Ta3NbAl4 (I4/mmm)

This crystal was modelled from Ta3NbRu4 (I4/mmm; itself made from TaRu by substitution) by replacing Ru by Al.

How was it computed?
The geometry is from PBE (VASP, 450 eV cutoff) under symmetry constraints. Values from the machine-learned potential SevenNet-l3i5 follow a separate relaxation.

Computing times, on virtual CPUs of a shared server
Method | k-points | One run
PBE (VASP) | 9×9×9 | 2.6 min on 1 CPU
rSCAN (VASP) | 9×9×9 | 3.5 min on 2 CPUs
SevenNet-l3i5 | n/a | under 1 s on 1 CPU
One run is the wall time to compute the 8-atom cell from scratch, at fixed geometry with those k-points, plus any analysis of its bands, orbitals and charges, which differs between methods.

The cell's proportions changed by 33% as it relaxed. The density of states is a broadened average over interpolated bands, and can be 20% or more from the value at the Fermi level itself.

Where are the atoms?
The crystal is tetragonal (I4/mmm). Its primitive cell in JSON:
{"lattice_angstrom": [[0.0, -2.8319, -2.8319], [0.0, -2.8319, 2.8319], [-8.3858, 0.0, -2.8319]], "species": ["Nb", "Al", "Al", "Al", "Al", "Ta", "Ta", "Ta"], "fractional": [[0.0, 0.0, 0.0], [0.875, 0.625, 0.2501], [0.625, 0.875, 0.7499], [0.375, 0.125, 0.2501], [0.125, 0.375, 0.7499], [0.7503, 0.2497, 0.4995], [0.5, 0.5, 0.0], [0.2497, 0.7503, 0.5005]]}

What does the calculation predict?
Method | Formation energy (eV/atom) | Volume per atom (Å³) | Bulk modulus (GPa) | Density of states at E_F (states/eV per atom)
PBE | −0.243 | 16.81 | n/a | 0.41
SevenNet-l3i5 | −0.298 | 16.78 | 162 | n/a

It has no band gap in PBE, and the states at the Fermi level are mainly Ta d and Nb d.

What is known of its stability?
At 0 K, SevenNet-l3i5 finds no imaginary vibration in a supercell of 32 atoms.